Relaxed structures: Li2SnS2Se

In Li2SnS2Se, a fraction x of the Sn atoms was replaced by Pb. Every composition used one cell of 12 atoms with 2 of these sites, and the atoms and the lattice relaxed.

Li2SnS2Se (Cmc21), relaxed in HSE06 (VASP):
{"group": "Cmc2_1", "cell": {"a": 12.165, "b": 7.011, "c": 6.578}, "sites": [["Li", "8b", 0.1791, 0.1496, 0.4983], ["S", "8b", 0.1651, 0.1727, 0.8651], ["Se", "4a", 0, 0.3278, 0.3613], ["Sn", "4a", 0, 0.3179, 0.9658]]}

Li2SnS2Se (Cmc21), relaxed in PBEsol (VASP):
{"group": "Cmc2_1", "cell": {"a": 12.101, "b": 6.947, "c": 6.549}, "sites": [["Li", "8b", 0.1794, 0.15, 0.4974], ["S", "8b", 0.1663, 0.1717, 0.8629], ["Se", "4a", 0, 0.3219, 0.3661], ["Sn", "4a", 0, 0.3179, 0.9673]]}

Li2SnS2Se (Cmc21), relaxed in LAK (VASP):
{"group": "Cmc2_1", "cell": {"a": 12.204, "b": 7.053, "c": 6.654}, "sites": [["Li", "8b", 0.1798, 0.1484, 0.5014], ["S", "8b", 0.1655, 0.1725, 0.1359], ["Se", "4a", 0, 0.3265, 0.6384], ["Sn", "4a", 0, 0.3174, 0.0329]]}

Li4SnPbS4Se2 (Cm), relaxed in PBEsol (VASP):
{"group": "Cm", "cell": {"a": 6.967, "b": 12.149, "c": 6.614, "beta": 90.22}, "sites": [["Li", "4b", 0.1521, 0.1811, 0.9959], ["Li", "4b", 0.3477, 0.3215, 0.5], ["Pb", "2a", 0.3141, 0, 0.4663], ["S", "4b", 0.1645, 0.173, 0.3599], ["S", "4b", 0.3305, 0.3346, 0.8614], ["Se", "2a", 0.1864, 0.5, 0.3623], ["Se", "2a", 0.3243, 0, 0.8768], ["Sn", "2a", 0.1855, 0.5, 0.9683]]}

Li4SnPbS4Se2 (Cm), relaxed in r2SCAN (VASP):
{"group": "Cm", "cell": {"a": 7.021, "b": 12.207, "c": 6.652, "beta": 90.21}, "sites": [["Li", "4b", 0.1527, 0.1803, 0.9953], ["Li", "4b", 0.3469, 0.3226, 0.5014], ["Pb", "2a", 0.3129, 0, 0.465], ["S", "4b", 0.1648, 0.1726, 0.3611], ["S", "4b", 0.3303, 0.3354, 0.8628], ["Se", "2a", 0.1828, 0.5, 0.3595], ["Se", "2a", 0.3286, 0, 0.874], ["Sn", "2a", 0.1862, 0.5, 0.9681]]}

Li4SnPbS4Se2 (Cm), relaxed in LAK (VASP):
{"group": "Cm", "cell": {"a": 7.078, "b": 12.282, "c": 6.721, "beta": 90.16}, "sites": [["Li", "4b", 0.1527, 0.1819, 0.9961], ["Li", "4b", 0.3466, 0.3211, 0.5016], ["Pb", "2a", 0.3123, 0, 0.4662], ["S", "4b", 0.1625, 0.1733, 0.3601], ["S", "4b", 0.3315, 0.3359, 0.8621], ["Se", "2a", 0.1832, 0.5, 0.3582], ["Se", "2a", 0.3302, 0, 0.8752], ["Sn", "2a", 0.1878, 0.5, 0.9685]]}

Li2PbS2Se (Cmc21), relaxed in PBEsol (VASP):
{"group": "Cmc2_1", "cell": {"a": 12.213, "b": 6.982, "c": 6.672}, "sites": [["Li", "8b", 0.1804, 0.1542, 0.4981], ["Pb", "4a", 0, 0.3114, 0.9679], ["S", "8b", 0.1717, 0.1629, 0.8581], ["Se", "4a", 0, 0.315, 0.3737]]}

Li2PbS2Se (Cmc21), relaxed in r2SCAN (VASP):
{"group": "Cmc2_1", "cell": {"a": 12.28, "b": 7.042, "c": 6.715}, "sites": [["Li", "8b", 0.1802, 0.1557, 0.4994], ["Pb", "4a", 0, 0.3098, 0.9659], ["S", "8b", 0.1712, 0.1621, 0.8596], ["Se", "4a", 0, 0.3195, 0.3701]]}

Li2PbS2Se (Cmc21), relaxed in LAK (VASP):
{"group": "Cmc2_1", "cell": {"a": 12.368, "b": 7.111, "c": 6.782}, "sites": [["Li", "8b", 0.1812, 0.1539, 0.4983], ["Pb", "4a", 0, 0.3093, 0.9685], ["S", "8b", 0.1719, 0.1616, 0.8581], ["Se", "4a", 0, 0.3187, 0.3726]]}
